LaYPd2 (Amm2)

The starting structure is a calculated one from the Open Quantum Materials Database.

Method
We optimised the atoms and lattice with plane-wave r2SCAN, keeping the symmetry. For comparison we relaxed it with PBEsol.

Computing times, on virtual CPUs of a shared AMD EPYC server
Method | k-points | One run
r2SCAN | 9×11×11 | 92 s on 1 CPU
PBEsol | 9×11×11 | 63 s on 1 CPU
r2SCAN+SOC | 9×11×11 | 2.3 min on 2 CPUs
HSE06 | 7×9×9 | 62 s on 6 CPUs
HISS | 7×9×9 | 58 s on 6 CPUs
One run is the wall time to compute the 4-atom cell from scratch, at fixed geometry with those k-points, plus any analysis of its bands, orbitals and charges, which differs between methods.

The plasma energy is the unscreened one, from the bands' slopes on the Fermi surface, which was sampled on a fine grid of its own, and not on the k-mesh. It is not the plasmon's energy, which is shifted by transitions between bands. Among metals that have been measured, Drude fits to optical data mostly come within 10% of such values for simple and noble metals. They are up to about 40% lower for transition metals and their compounds, and lower still for strongly correlated ones. The mean over directions is a root mean square. The resistivity is only the part that phonons cause in a perfect, ordered crystal, by the Boltzmann equation with harmonic phonons and no thermal expansion. In tests, half of 74 compounds measured 1.1 to 2 times r2SCAN's value, or 1.2 to 2.1 times PBEsol's, in part from their defects. A quarter measured more, carbides often several times as much, and a few about a third less than was computed. The mean over directions is the inverse of the mean conductivity, and is near a polycrystal's value.

Structure
The crystal is orthorhombic (Amm2). Its primitive cell in JSON:
{"lattice_angstrom": [[4.6401, 0.0, 0.0], [0.0, 1.9194, 5.3765], [0.0, -1.9194, 5.3765]], "species": ["Y", "Pd", "Pd", "La"], "fractional": [[0.5, 0.7277, 0.7277], [0.0, 0.2735, 0.2735], [0.5, 0.4455, 0.4455], [0.0, 0.9995, 0.9995]]}

Properties
Property | r2SCAN | PBEsol
Formation energy (eV/atom) | −0.888 | −0.822
Volume per atom (Å³) | 23.94 | 23.04
Resistivity from phonons at 300 K (mean over directions), in μΩ cm | 22.7 | 21.1
Drude plasma energy (mean over directions), in eV | 4.23 | 4.23

It has no band gap in r2SCAN. It has none in HSE06 or HISS either.

Stability
At 0 K, r2SCAN finds no imaginary vibration in a supercell of 192 atoms.